Relaxed structures: CrRu2Rh6

Biaxial strain was applied to CrRu2Rh6 in the (001) plane. Positive strain is tensile. Indices refer to the conventional cell of the ordered crystal (C2/m). The atoms and the rest of the lattice relaxed, so that the only stress is the imposed one.

CrRu2Rh6 (C2/m), relaxed in PBEsol:
{"group": "C2/m", "cell": {"a": 13.857, "b": 2.67, "c": 6.631, "beta": 103.69}, "sites": [["Cr", "2a", 0, 0, 0], ["Rh", "4i", 0.0721, 0, 0.666], ["Rh", "4i", 0.16, 0.5, 0.9981], ["Rh", "4i", 0.2434, 0.5, 0.6686], ["Ru", "4i", 0.0909, 0.5, 0.326]]}

CrRu2Rh6 (C2/m), relaxed in r2SCAN+rVV10:
{"group": "C2/m", "cell": {"a": 13.883, "b": 2.675, "c": 6.646, "beta": 103.74}, "sites": [["Cr", "2a", 0, 0, 0], ["Rh", "4i", 0.0721, 0, 0.6657], ["Rh", "4i", 0.1598, 0.5, 0.9977], ["Rh", "4i", 0.2437, 0.5, 0.6689], ["Ru", "4i", 0.0906, 0.5, 0.325]]}

CrRu2Rh6 (C2/m), relaxed in HSE06:
{"group": "C2/m", "cell": {"a": 13.849, "b": 2.658, "c": 6.647, "beta": 103.95}, "sites": [["Cr", "2a", 0, 0, 0], ["Rh", "4i", 0.0721, 0, 0.6663], ["Rh", "4i", 0.1595, 0.5, 0.9968], ["Rh", "4i", 0.245, 0.5, 0.6699], ["Ru", "4i", 0.0897, 0.5, 0.3214]]}

CrRu2Rh6 (C2/m), relaxed in HSEsol:
{"group": "C2/m", "cell": {"a": 13.746, "b": 2.64, "c": 6.596, "beta": 103.95}, "sites": [["Cr", "2a", 0, 0, 0], ["Rh", "4i", 0.0721, 0, 0.6663], ["Rh", "4i", 0.1596, 0.5, 0.9969], ["Rh", "4i", 0.2446, 0.5, 0.6697], ["Ru", "4i", 0.0899, 0.5, 0.3221]]}

CrRu2Rh6 (C2/m), -1.2% biaxial strain in the (001) plane, relaxed in r2SCAN:
{"group": "C2/m", "cell": {"a": 13.759, "b": 2.651, "c": 6.709, "beta": 103.51}, "sites": [["Cr", "2a", 0, 0, 0], ["Rh", "4i", 0.0723, 0, 0.6657], ["Rh", "4i", 0.16, 0.5, 0.9975], ["Rh", "4i", 0.2437, 0.5, 0.6689], ["Ru", "4i", 0.0905, 0.5, 0.3237]]}

CrRu2Rh6 (C2/m), -1.2% biaxial strain in the (001) plane, relaxed in PBEsol:
{"group": "C2/m", "cell": {"a": 13.691, "b": 2.638, "c": 6.674, "beta": 103.45}, "sites": [["Cr", "2a", 0, 0, 0], ["Rh", "4i", 0.0723, 0, 0.666], ["Rh", "4i", 0.1604, 0.5, 0.9982], ["Rh", "4i", 0.2432, 0.5, 0.6685], ["Ru", "4i", 0.0908, 0.5, 0.3251]]}

CrRu2Rh6 (C2/m), -1.2% biaxial strain in the (001) plane, relaxed in r2SCAN+rVV10:
{"group": "C2/m", "cell": {"a": 13.716, "b": 2.643, "c": 6.689, "beta": 103.5}, "sites": [["Cr", "2a", 0, 0, 0], ["Rh", "4i", 0.0724, 0, 0.6657], ["Rh", "4i", 0.1602, 0.5, 0.9977], ["Rh", "4i", 0.2436, 0.5, 0.6688], ["Ru", "4i", 0.0906, 0.5, 0.324]]}

CrRu2Rh6 (C2/m), -1.2% biaxial strain in the (001) plane, relaxed in HSE06:
{"group": "C2/m", "cell": {"a": 13.682, "b": 2.626, "c": 6.69, "beta": 103.67}, "sites": [["Cr", "2a", 0, 0, 0], ["Rh", "4i", 0.0724, 0, 0.6659], ["Rh", "4i", 0.1599, 0.5, 0.9966], ["Rh", "4i", 0.2448, 0.5, 0.6697], ["Ru", "4i", 0.0896, 0.5, 0.32]]}

CrRu2Rh6 (C2/m), -1.2% biaxial strain in the (001) plane, relaxed in HSEsol:
{"group": "C2/m", "cell": {"a": 13.582, "b": 2.608, "c": 6.639, "beta": 103.69}, "sites": [["Cr", "2a", 0, 0, 0], ["Rh", "4i", 0.0724, 0, 0.666], ["Rh", "4i", 0.16, 0.5, 0.9968], ["Rh", "4i", 0.2445, 0.5, 0.6695], ["Ru", "4i", 0.0898, 0.5, 0.3207]]}

CrRu2Rh6 (C2/m), +1.2% biaxial strain in the (001) plane, relaxed in r2SCAN:
{"group": "C2/m", "cell": {"a": 14.093, "b": 2.715, "c": 6.622, "beta": 103.98}, "sites": [["Cr", "2a", 0, 0, 0], ["Rh", "4i", 0.0717, 0, 0.6656], ["Rh", "4i", 0.1589, 0.5, 0.9974], ["Rh", "4i", 0.244, 0.5, 0.6692], ["Ru", "4i", 0.0907, 0.5, 0.3257]]}

CrRu2Rh6 (C2/m), +1.2% biaxial strain in the (001) plane, relaxed in PBEsol:
{"group": "C2/m", "cell": {"a": 14.023, "b": 2.702, "c": 6.589, "beta": 103.92}, "sites": [["Cr", "2a", 0, 0, 0], ["Rh", "4i", 0.0718, 0, 0.6658], ["Rh", "4i", 0.1594, 0.5, 0.998], ["Rh", "4i", 0.2435, 0.5, 0.6688], ["Ru", "4i", 0.0909, 0.5, 0.3269]]}

CrRu2Rh6 (C2/m), +1.2% biaxial strain in the (001) plane, relaxed in r2SCAN+rVV10:
{"group": "C2/m", "cell": {"a": 14.05, "b": 2.707, "c": 6.603, "beta": 103.98}, "sites": [["Cr", "2a", 0, 0, 0], ["Rh", "4i", 0.0718, 0, 0.6657], ["Rh", "4i", 0.1592, 0.5, 0.9976], ["Rh", "4i", 0.2438, 0.5, 0.669], ["Ru", "4i", 0.0907, 0.5, 0.3259]]}

CrRu2Rh6 (C2/m), +1.2% biaxial strain in the (001) plane, relaxed in HSE06:
{"group": "C2/m", "cell": {"a": 14.014, "b": 2.69, "c": 6.604, "beta": 104.21}, "sites": [["Cr", "2a", 0, 0, 0], ["Rh", "4i", 0.0717, 0, 0.6664], ["Rh", "4i", 0.159, 0.5, 0.997], ["Rh", "4i", 0.2451, 0.5, 0.67], ["Ru", "4i", 0.0899, 0.5, 0.3227]]}

CrRu2Rh6 (C2/m), +1.2% biaxial strain in the (001) plane, relaxed in HSEsol:
{"group": "C2/m", "cell": {"a": 13.912, "b": 2.671, "c": 6.552, "beta": 104.21}, "sites": [["Cr", "2a", 0, 0, 0], ["Rh", "4i", 0.0717, 0, 0.6664], ["Rh", "4i", 0.1591, 0.5, 0.9971], ["Rh", "4i", 0.2447, 0.5, 0.6698], ["Ru", "4i", 0.09, 0.5, 0.3234]]}

CrRu2Rh6 (C2/m), +2.4% biaxial strain in the (001) plane, relaxed in r2SCAN:
{"group": "C2/m", "cell": {"a": 14.261, "b": 2.747, "c": 6.58, "beta": 104.21}, "sites": [["Cr", "2a", 0, 0, 0], ["Rh", "4i", 0.0714, 0, 0.6654], ["Rh", "4i", 0.1581, 0.5, 0.9973], ["Rh", "4i", 0.2442, 0.5, 0.6693], ["Ru", "4i", 0.0907, 0.5, 0.3268]]}

CrRu2Rh6 (C2/m), +2.4% biaxial strain in the (001) plane, relaxed in PBEsol:
{"group": "C2/m", "cell": {"a": 14.19, "b": 2.734, "c": 6.548, "beta": 104.15}, "sites": [["Cr", "2a", 0, 0, 0], ["Rh", "4i", 0.0715, 0, 0.6657], ["Rh", "4i", 0.1587, 0.5, 0.9978], ["Rh", "4i", 0.2437, 0.5, 0.6689], ["Ru", "4i", 0.091, 0.5, 0.3278]]}

CrRu2Rh6 (C2/m), +2.4% biaxial strain in the (001) plane, relaxed in r2SCAN+rVV10:
{"group": "C2/m", "cell": {"a": 14.216, "b": 2.739, "c": 6.561, "beta": 104.21}, "sites": [["Cr", "2a", 0, 0, 0], ["Rh", "4i", 0.0715, 0, 0.6655], ["Rh", "4i", 0.1585, 0.5, 0.9974], ["Rh", "4i", 0.244, 0.5, 0.6691], ["Ru", "4i", 0.0908, 0.5, 0.3269]]}

CrRu2Rh6 (C2/m), +2.4% biaxial strain in the (001) plane, relaxed in HSE06:
{"group": "C2/m", "cell": {"a": 14.18, "b": 2.722, "c": 6.561, "beta": 104.47}, "sites": [["Cr", "2a", 0, 0, 0], ["Rh", "4i", 0.0712, 0, 0.6664], ["Rh", "4i", 0.1583, 0.5, 0.9971], ["Rh", "4i", 0.2453, 0.5, 0.67], ["Ru", "4i", 0.09, 0.5, 0.3241]]}

CrRu2Rh6 (C2/m), +2.4% biaxial strain in the (001) plane, relaxed in HSEsol:
{"group": "C2/m", "cell": {"a": 14.076, "b": 2.703, "c": 6.509, "beta": 104.46}, "sites": [["Cr", "2a", 0, 0, 0], ["Rh", "4i", 0.0713, 0, 0.6663], ["Rh", "4i", 0.1585, 0.5, 0.9972], ["Rh", "4i", 0.2449, 0.5, 0.6698], ["Ru", "4i", 0.0901, 0.5, 0.3247]]}

CrRu2Rh6 (C2/m), +2.4% biaxial strain in the (001) plane, other dimensions held, relaxed in r2SCAN:
{"group": "C2/m", "cell": {"a": 14.261, "b": 2.747, "c": 6.674, "beta": 104.06}, "sites": [["Cr", "2a", 0, 0, 0], ["Rh", "4i", 0.0714, 0, 0.6655], ["Rh", "4i", 0.1579, 0.5, 0.9972], ["Rh", "4i", 0.2445, 0.5, 0.6694], ["Ru", "4i", 0.0907, 0.5, 0.3259]]}

CrRu2Rh6 (C2/m), +2.4% biaxial strain in the (001) plane, other dimensions held, relaxed in PBEsol:
{"group": "C2/m", "cell": {"a": 14.19, "b": 2.734, "c": 6.64, "beta": 104.01}, "sites": [["Cr", "2a", 0, 0, 0], ["Rh", "4i", 0.0715, 0, 0.6657], ["Rh", "4i", 0.1586, 0.5, 0.9978], ["Rh", "4i", 0.2439, 0.5, 0.669], ["Ru", "4i", 0.091, 0.5, 0.3272]]}

CrRu2Rh6 (C2/m), +2.4% biaxial strain in the (001) plane, other dimensions held, relaxed in r2SCAN+rVV10:
{"group": "C2/m", "cell": {"a": 14.216, "b": 2.739, "c": 6.655, "beta": 104.06}, "sites": [["Cr", "2a", 0, 0, 0], ["Rh", "4i", 0.0715, 0, 0.6656], ["Rh", "4i", 0.1583, 0.5, 0.9974], ["Rh", "4i", 0.2443, 0.5, 0.6693], ["Ru", "4i", 0.0908, 0.5, 0.3261]]}

CrRu2Rh6 (C2/m), +2.4% biaxial strain in the (001) plane, other dimensions held, relaxed in HSE06:
{"group": "C2/m", "cell": {"a": 14.18, "b": 2.722, "c": 6.656, "beta": 104.25}, "sites": [["Cr", "2a", 0, 0, 0], ["Rh", "4i", 0.0713, 0, 0.6666], ["Rh", "4i", 0.1582, 0.5, 0.9967], ["Rh", "4i", 0.2459, 0.5, 0.6704], ["Ru", "4i", 0.0897, 0.5, 0.3222]]}

CrRu2Rh6 (C2/m), +2.4% biaxial strain in the (001) plane, other dimensions held, relaxed in HSEsol:
{"group": "C2/m", "cell": {"a": 14.077, "b": 2.703, "c": 6.605, "beta": 104.27}, "sites": [["Cr", "2a", 0, 0, 0], ["Rh", "4i", 0.0714, 0, 0.6665], ["Rh", "4i", 0.1584, 0.5, 0.9969], ["Rh", "4i", 0.2454, 0.5, 0.6701], ["Ru", "4i", 0.0899, 0.5, 0.323]]}
